SnCSiO6 (P2)

SnCSiO6 was modelled from SnGeSiO6 (P2; itself made from SiO2 by substitution) by replacing Ge by C.

VASP relaxed the cell in PBE, with PBE PAW potentials (C, O, Si, Sn_d), a 520 eV cutoff, Gaussian smearing of 0.02 eV. That geometry also served for the hybrid PBE0@PBE (GPAW). A copy was also relaxed with the machine-learned potential SevenNet-l3i5.

Computing times, on virtual CPUs of a shared server
Method | k-points | One run
PBE (VASP) | 6×4×6 | not given
PBE0@PBE (GPAW) | 3×3×3 | 2.2 min on 2 CPUs
SevenNet-l3i5 | n/a | under 1 s on 1 CPU
One run is the wall time to compute the 9-atom cell from scratch, at fixed geometry with those k-points, plus any analysis of its bands, orbitals and charges, which differs between methods.

A machine-learned potential finds that this structure, once disturbed, distorts and gains at least 58 meV per atom. The PBE0@PBE k-mesh misses a band edge, which was reached by a step of 0.11 eV along the PBE bands. The formation energy's elemental references include diamond-cubic C.

The crystal is monoclinic (P2). Its primitive cell in fractional coordinates:
a, b, c = 5.072, 5.512, 4.8 Å; α, β, γ = 90°, 116.38°, 90°
O 0.7502 0.5264 0.6673
O 0.2061 0.155 0.8682
O 0.4488 0.8103 0.7084
O 0.2498 0.5264 0.3327
O 0.7939 0.155 0.1318
O 0.5512 0.8103 0.2916
Si 0.5 0.9879 0
C 0.5 0.6685 0.5
Sn 0 0.3603 0.5

Band gap (eV): PBE gives 2.50, PBE0@PBE gives 5.11
Formation energy (eV/atom): PBE gives −1.598, SevenNet-l3i5 gives −1.604
Volume per atom (Å³): PBE gives 13.36, SevenNet-l3i5 gives 13.56
Harmonic-mean electron mass (m_e): PBE gives 0.712
Harmonic-mean hole mass (m_e): PBE gives 2.51

In PBE the gap is indirect; the valence edge is mainly O p; the conduction edge is mainly O p and Sn s.

At 0 K, SevenNet-l3i5 finds it unstable, with imaginary vibration at the zone centre (down to 156i cm⁻¹).